Magnetic moments of YFe4Si (P6/mmm)

The starting structure is that of YFeCo3B (P6/mmm), with Co replaced by Fe, and B replaced by Si.

VASP relaxed the atoms and the lattice in PBE, with PBE PAW potentials (Si, Fe_pv, Y_sv), a 520 eV cutoff, Gaussian smearing of 0.1 eV and 6×6×2 k-points along the computed cell's own vectors. The spins are collinear and spin–orbit coupling is left out, so no moment has an orbital part. An atom's moment is the part within a sphere round it, so the atoms' moments needn't add up to the cell's. In a test, such moments on V to Ni lay typically 0.2 to 0.4 μB from measured ordered moments. In a test, a search of spin orders like the one below ended with antiparallel spins for three in four known antiferromagnets, and with parallel ones for seven in eight ferromagnets.

Computing times, on virtual CPUs of a shared Intel Xeon server
Method | k-points | Work | Runs | Total CPU time
PBE (VASP) | 6×6×2 | 1 cell of 24 atoms, relaxed | 9 | 8.5 h
A total includes any relaxation, mostly from another method's geometry, and further runs for band edges, spin states, other properties or references, whose cells and meshes can differ.

The PBE formation energy is against the pure elements, each relaxed by the same method, and has no fitted corrections. In a test on known compounds, such values lay typically 0.05 eV per atom from measured enthalpies, and over 0.18 in one case of ten. It doesn't show whether the crystal is stable against other compounds.

Net spin moment of the 24-atom cell: PBE gives 0.00 μB
Formation energy: PBE gives −0.294 eV/atom
Volume: PBE gives 14.44 Å³ per atom

In PBE the state given has antiparallel spins that cancel, and no gap or one of under 0.1 eV. Its spins started with sizes of 3 μB on Fe. The cell was doubled to hold this order. The crystal was first relaxed from a start with parallel spins, and two other patterns of signs were then tried at that geometry. The lower lay 12 meV per atom of Fe below the first state, so it was relaxed in its turn and is the one given. The first had antiparallel spins that don't cancel, with a net moment of 29.12 μB for this cell. An order that wasn't tried may lie lower. The relaxation kept the symmetry of the atoms and their starting spins. Any distortions of under 0.02 Å were then averaged out.

The crystal is hexagonal (P6/mmm). Its 24-atom cell in POSCAR format:
YFe4Si
1.0
5.1048 0 0
-2.5524 4.4209 0
0 0 15.3516
Si Fe Y
4 16 4
Direct
0.6667 0.3333 0.25
0.3333 0.6667 0.25
0.6667 0.3333 0.75
0.3333 0.6667 0.75
0.6667 0.3333 0
0.3333 0.6667 0
0.5 0.5 0.3719
0.5 0 0.3719
0 0.5 0.3719
0.5 0.5 0.1281
0.5 0 0.1281
0 0.5 0.1281
0.6667 0.3333 0.5
0.3333 0.6667 0.5
0.5 0.5 0.8719
0.5 0 0.8719
0 0.5 0.8719
0.5 0.5 0.6281
0.5 0 0.6281
0 0.5 0.6281
0 0 0
0 0 0.25
0 0 0.5
0 0 0.75

Spin moments in μB, in the same order of atoms:
PBE: 0.00 0.00 0.00 0.00 2.37 2.37 −2.02 −2.02 −2.02 2.02 2.02 2.02 −2.37 −2.37 2.02 2.02 2.02 −2.02 −2.02 −2.02 −0.36 0.00 0.36 0.00